Magnetic moments of Sc2Cr4Ge5 (Ibam)

The starting structure is that of Sc2Cr4Si5 (Ibam), with Si replaced by Ge.

Method
VASP relaxed the atoms and the lattice in PBE, with PBE PAW potentials (Sc_sv, Cr_pv, Ge_d), a 520 eV cutoff, Gaussian smearing of 0.1 eV and 5×5×5 k-points along the computed cell's own vectors. The spins are collinear and spin–orbit coupling is left out, so no moment has an orbital part. An atom's moment is the part within a sphere round it, so the atoms' moments needn't add up to the cell's. In a test, such moments on V to Ni lay typically 0.2 to 0.4 μB from measured ordered moments. In a test, a search of spin orders like the one below ended with antiparallel spins for three in four known antiferromagnets, and with parallel ones for seven in eight ferromagnets.

Computing times, on virtual CPUs of a shared Intel Xeon server
Method | k-points | Work | Runs | Total CPU time
PBE (VASP) | 5×5×5 | 1 cell of 22 atoms, relaxed | 4 | 9.4 h
A total includes any relaxation, mostly from another method's geometry, and further runs for band edges, spin states, other properties or references, whose cells and meshes can differ.

The PBE formation energy is against the pure elements, each relaxed by the same method, and has no fitted corrections. In a test on known compounds, such values lay typically 0.05 eV per atom from measured enthalpies, and over 0.18 in one case of ten. It doesn't show whether the crystal is stable against other compounds.

Results
Property | Method and value
Net spin moment of the 22-atom cell | PBE gives 4.97 μB
Formation energy | PBE gives −0.336 eV/atom
Volume | PBE gives 14.75 Å³ per atom

In PBE the state given has parallel spins, and no gap or one of under 0.1 eV. Its spins started with sizes of 3 μB on Cr. The crystal was first relaxed from a start with parallel spins, and two other patterns of signs were then tried at that geometry. The first state is the one given. The nearest other had antiparallel spins that cancel, and lay 20 meV per atom of Cr above it. An order that wasn't tried may lie lower. The relaxation kept the symmetry of the atoms and their starting spins. Any distortions of under 0.02 Å were then averaged out.

Structure
The crystal is orthorhombic, Ibam (No. 72), with a = 7.763 Å, b = 16.507 Å, c = 5.066 Å. These and the sites are of the conventional cell, and the computed one has 22 atoms.

Element | Site | Position | Spin moment in PBE (μB)
Sc | 8j | 0.3827, 0.3565, 0 | −0.10
Cr | 8g | 0, 0.3081, 1/4 | 0.48
Cr | 8j | 0.2551, 0.0624, 0 | 0.98
Ge | 4a | 0, 0, 1/4 | −0.05
Ge | 8j | 0.2044, 0.2101, 0 | −0.03
Ge | 8j | 0.0845, 0.4333, 0 | −0.04